Relaxed structures: Mg3ZnO4

The amount of Li in strained Mg3ZnO4 was varied, by putting it in place of one Mg atom (site 3 of 3) in cells of 32 and 16 atoms. In each cell the atoms and the lattice normal to the strained plane relaxed.

Mg3ZnO4 (Pmm2), under +0.75% of biaxial strain in the (010) plane ({0001} on the underlying hexagonal axes), relaxed in r2SCAN (GPAW):
{"group": "Pmm2", "cell": {"a": 3.518, "b": 4.208, "c": 6.07}, "sites": [["Mg", "1a", 0, 0, 0.168], ["Mg", "1b", 0, 0.5, 0.8318], ["Mg", "1c", 0.5, 0, 0.6658], ["O", "1a", 0, 0, 0.8327], ["O", "1b", 0, 0.5, 0.1649], ["O", "1c", 0.5, 0, 0.3333], ["O", "1d", 0.5, 0.5, 0.6692], ["Zn", "1d", 0.5, 0.5, 0.3344]]}

Li substituting for Mg (site 3 of 3) in Mg3ZnO4 (Pmm2), under +0.75% of biaxial strain in the (010) plane ({0001} on the underlying hexagonal axes), 8.33% Li, relaxed in PBEsol (VASP):
{"group": "Fmm2", "cell": {"a": 8.347, "b": 14.071, "c": 12.139}, "sites": [["Li", "4a", 0, 0, 0.5401], ["Mg", "4a", 0, 0, 0.0408], ["Mg", "8c", 0, 0.124, 0.2921], ["Mg", "8c", 0, 0.1251, 0.793], ["Mg", "8c", 0, 0.2497, 0.0405], ["Mg", "16e", 0.2443, 0.1232, 0.4614], ["O", "4a", 0, 0, 0.2089], ["O", "4a", 0, 0, 0.7137], ["O", "8b", 0.25, 0.25, 0.043], ["O", "8c", 0, 0.1256, 0.9584], ["O", "8c", 0, 0.129, 0.4557], ["O", "8c", 0, 0.2496, 0.2091], ["O", "8d", 0.2444, 0, 0.0418], ["O", "16e", 0.2496, 0.1246, 0.7906], ["Zn", "8b", 0.25, 0.25, 0.2076], ["Zn", "8d", 0.2442, 0, 0.7032]]}

Li substituting for Mg (site 3 of 3) in Mg3ZnO4 (Pmm2), under +0.75% of biaxial strain in the (010) plane ({0001} on the underlying hexagonal axes), 16.7% Li, relaxed in PBEsol (VASP):
16
Lattice="0 3.5178 4.1383 0 3.5178 -4.1383 -6.0697 -3.5178 0" pbc="T T T"
Mg -4.994 0 -2.069
Zn -2.078 1.759 -2.113
O -1.043 3.518 -2.069
O -4.021 1.759 -2.036
Li -4.097 -1.759 0
O -5.085 0.033 0
Mg -0.988 0.007 0
Mg -4.068 1.759 0
O -2.009 1.759 0
O -5.085 3.485 0
Mg -0.988 3.51 0
O -1.965 5.277 0
O -4.021 1.759 2.036
Mg -4.994 0 2.069
Zn -2.078 1.759 2.113
O -1.043 3.518 2.069

Li substituting for Mg (site 3 of 3) in Mg3ZnO4 (Pmm2), under +0.75% of biaxial strain in the (010) plane ({0001} on the underlying hexagonal axes), 16.7% Li, relaxed in r2SCAN (GPAW):
16
Lattice="0 3.5178 4.1362 0 3.5178 -4.1362 -6.0697 -3.5178 0" pbc="T T T"
Mg -4.993 0 -2.068
Zn -2.076 1.759 -2.114
O -1.05 3.518 -2.068
O -4.013 1.759 -2.032
Li -4.102 -1.759 0
O -5.089 0.038 0
Mg -0.987 0.008 0
Mg -4.07 1.759 0
O -2.008 1.759 0
O -5.089 3.479 0
Mg -0.987 3.509 0
O -1.96 5.277 0
O -4.013 1.759 2.032
Mg -4.993 0 2.068
Zn -2.076 1.759 2.114
O -1.05 3.518 2.068
